Sr2CdO3 (I4/mmm)

The starting structure is a calculated one from the Alexandria database (agm003417026).

How was it computed?
We optimised the atoms and lattice with plane-wave r2SCAN in VASP, keeping the symmetry. We then ran the hybrid HSE06 (Quantum ESPRESSO) on the result. For comparison we relaxed it with PBEsol (Quantum ESPRESSO).

Computing times, on virtual CPUs of a shared Intel Xeon server
Method | k-points | One run
r2SCAN (VASP) | 7×7×7 | not given
PBEsol (Quantum ESPRESSO) | 7×7×7 | 2.1 min on 1 CPU
SCAN (GPAW) | 7×7×7 | not given
mTASK (VASP) | 7×7×7 | not given
HSE06 (Quantum ESPRESSO) | 4×4×4 | 23 min on 16 CPUs
DD-r2SCANH (VASP) | 4×4×4 | not given
RPA@r2SCAN (VASP) | n/a | not given
One run is the wall time to compute the 6-atom cell from scratch, at fixed geometry with those k-points, plus any analysis of its bands, orbitals and charges, which differs between methods. One run of DD-r2SCANH (VASP) leaves out the run for its permittivity. The RPA's time for a cell covers about twenty starts of its program, on the primitive cell and several k-meshes, which count as one run.

Where are the atoms?
data_Sr2CdO3
_symmetry_space_group_name_H-M 'I4/mmm'
_symmetry_Int_Tables_number 139
_cell_length_a 3.584
_cell_length_b 3.584
_cell_length_c 14.875
_cell_angle_alpha 90
_cell_angle_beta 90
_cell_angle_gamma 90
loop_
_atom_site_label
_atom_site_fract_x
_atom_site_fract_y
_atom_site_fract_z
O1 0 0 0.5
O2 0 0 0.16
Sr1 0 0 0.339
Cd1 0 0 0

Sr has 6 O at 2.39 to 2.66 Å; Cd has 6 O at 2.38 to 2.53 Å.

What is known of its stability?
At 0 K, PBEsol finds no imaginary vibration at the zone centre, though the machine-learned potential MACE-MPA-0 finds it unstable, with imaginary vibration in a supercell of 24 atoms (down to 100i cm⁻¹). The RPA's numerical error is about 5 meV per atom in a crystal with a clear gap and 15 in one without, or at times three times that, so it doesn't resolve smaller differences. In RPA@r2SCAN (VASP), at the r2SCAN geometry, this crystal's formation energy from the elements is −2.420 eV/atom.

What does the calculation predict?
Property | r2SCAN | HSE06 | PBEsol
Band gap (eV) | 1.96 | 2.58 | 1.49
Formation energy (eV/atom) | −2.405 | n/a | −2.227
Volume per atom (Å³) | 15.92 | n/a | 15.55
Bulk modulus (GPa) | 101 | n/a | 100
Harmonic-mean electron mass (m_e) | 0.340 | n/a | 0.314
Shear modulus (GPa) | 57 | n/a | 56

In r2SCAN the gap is indirect; the valence edge is mainly O p; the conduction edge is mainly Cd s and O p. The hybrid DD-r2SCANH in the program VASP disagrees on the band gap, giving 3.47 eV.